Relaxed structures: PtTe

Sheets with different numbers of (0001) layers were taken from layered PtTe, stacked as in the bulk. Each sheet stands free in vacuum, and its atoms and in-plane lattice relaxed.

A sheet of PtTe (R-3m), 1 layer, relaxed in PBE+D3(BJ) (VASP):
4
Lattice="3.9396 0 0 -1.9698 3.4118 0 0 0 16.9031" pbc="T T F"
Te 0 0 6.434
Pt 1.97 1.137 7.702
Pt 0 2.275 9.201
Te 0 0 10.47

A sheet of PtTe (R-3m), 2 layers, relaxed in PBE+D3(BJ) (VASP):
8
Lattice="3.9547 0 0 -1.9773 3.4248 0 0 0 23.5117" pbc="T T F"
Te 0 0 6.482
Pt 1.977 1.142 7.737
Pt 0 2.283 9.208
Te 0 0 10.48
Te 1.977 1.142 13.032
Pt 0 2.283 14.303
Pt 0 0 15.774
Te 1.977 1.142 17.029

A sheet of PtTe (R-3m), 3 layers, relaxed in PBE+D3(BJ) (VASP):
12
Lattice="3.9626 0 0 -1.9813 3.4317 0 0 0 30.1203" pbc="T T F"
Te 0 0 6.529
Pt 1.981 1.144 7.773
Pt 0 2.288 9.25
Te 0 0 10.504
Te 1.981 1.144 13.08
Pt 0 2.288 14.33
Pt 0 0 15.79
Te 1.981 1.144 17.04
Te 0 2.288 19.616
Pt 0 0 20.87
Pt 1.981 1.144 22.347
Te 0 2.288 23.591
